Computed properties of HfVSnS6 (Cm)

The starting structure is that of SnS2 (P-3m1), with 1/3 of the Sn replaced by Hf and 1/3 of the Sn replaced by V in one ordered arrangement.

Structure relaxed by rev-vdW-DF2 in the program VASP. Also run on that structure: r2SCAN+D3(BJ) (GPAW).

Computing times, on virtual CPUs of a shared Intel Xeon server
Method | k-points | One run
rev-vdW-DF2 (VASP) | 8×8×4 | not given
OFR2 (VASP) | 8×8×4 | not given
r2SCAN+D3(BJ) (GPAW) | 8×8×4 | 21 min on 8 CPUs
PBEsol+DMFT (w2dynamics) | 10×10×4 | not given
One run is the wall time to compute the 9-atom cell from scratch, at fixed geometry with those k-points, plus any analysis of its bands, orbitals and charges, which differs between methods. DMFT's k-points and times are for primitive cells, which can have fewer atoms, and one run covers its bands and all the iterations of its loop.

The formation energy's elemental references include the S8 molecule. The spins were started parallel, and another order may lie lower.

The crystal is monoclinic (Cm). Its primitive cell in extended XYZ format, in Å:
9
Lattice="0 -3.5222 0 -6.5386 1.7611 -0.1758 2.2637 0 -8.0833" pbc="T T T"
S -2.209 0 -1.038
S -1.996 -1.761 -6.905
S -3.697 -1.761 -4.11
S -5.614 0 -1.763
S 1.492 -1.761 -6.466
S -0.769 0 -4.433
V -2.975 0 -5.59
Sn -1.487 -1.761 -2.754
Hf -4.12 -1.761 -8.236

Hf has 6 S at 2.51 to 2.59 Å; V has 6 S at 2.32 to 2.49 Å; Sn has 6 S at 2.54 to 2.68 Å.

Property | Method and value
Band gap (eV) | rev-vdW-DF2 gives 0.00, r2SCAN+D3(BJ) gives 0.13
Formation energy (eV/atom) | rev-vdW-DF2 gives −1.008
Spin moment per atom (μB) | rev-vdW-DF2 gives 0.11, r2SCAN+D3(BJ) gives 0.11
Volume per atom (Å³) | rev-vdW-DF2 gives 20.84

It has no band gap in rev-vdW-DF2. The hybrid HSE06+D3(BJ) in the program VASP has no result, as it failed a test of convergence. Dynamical mean-field theory (PBEsol+DMFT in w2dynamics; U = 4.9 eV and J = 0.64 eV on V d; a static U of 3 eV on S p) describes the paramagnet at 600 K. Such results depend on U and J, and some true Mott insulators stay metals. The paramagnet is a Fermi liquid. It has a mass enhancement of 1.7 and unscreened d moments of up to 0.9 μB.